Relaxed structures: Ta3NbCo8

In Ta3NbCo8, the spins of the Co atoms were started parallel, alternating in sign from one plane of Co to the next, or absent. Indices refer to the conventional cell of the ordered crystal (R3m). On the cubic axes of the simpler crystal in which Nb and Ta aren't told apart, (11-20) is of the type {110}. The atoms, the lattice and the sizes of the moments relaxed in each state.

Ta3NbCo8 (R3m), spins ferromagnetic, relaxed in PBE (VASP):
{"group": "R3m", "cell": {"a": 4.752, "c": 23.278}, "sites": [["Co", "3a", 0, 0, 0.1874], ["Co", "3a", 0, 0, 0.6875], ["Co", "9b", 0.0007, 0.5004, 0.9378], ["Co", "9b", 0.1673, 0.3345, 0.7705], ["Nb", "3a", 0, 0, 0.8742], ["Ta", "3a", 0, 0, 0.3757], ["Ta", "3a", 0, 0, 0.5012], ["Ta", "3a", 0, 0, 0.9989]]}

Ta3NbCo8 (started in R3m), spins alternating (11-20) planes, relaxed in PBE (VASP):
{"group": "Cm", "cell": {"a": 8.227, "b": 4.75, "c": 8.226, "beta": 109.47}, "sites": [["Co", "2a", 0.1878, 0, 0.5621], ["Co", "2a", 0.1879, 0.5, 0.0625], ["Co", "2a", 0.4374, 0, 0.8141], ["Co", "2a", 0.438, 0.5, 0.3119], ["Co", "4b", 0.1866, 0.2488, 0.3113], ["Co", "4b", 0.188, 0.2492, 0.8135], ["Nb", "2a", 0.3738, 0.5, 0.6214], ["Ta", "2a", 0.0014, 0.5, 0.5042], ["Ta", "2a", 0.3759, 0, 0.1276], ["Ta", "2a", 0.4988, 0.5, 0.9965]]}

Ta3NbCo8 (R3m), no spin, relaxed in PBE (VASP):
{"group": "R3m", "cell": {"a": 4.75, "c": 23.267}, "sites": [["Co", "3a", 0, 0, 0.3125], ["Co", "3a", 0, 0, 0.8126], ["Co", "9b", 0.0016, 0.5008, 0.5628], ["Co", "9b", 0.1672, 0.3343, 0.3954], ["Nb", "3a", 0, 0, 0.1262], ["Ta", "3a", 0, 0, 0.0012], ["Ta", "3a", 0, 0, 0.4986], ["Ta", "3a", 0, 0, 0.6242]]}
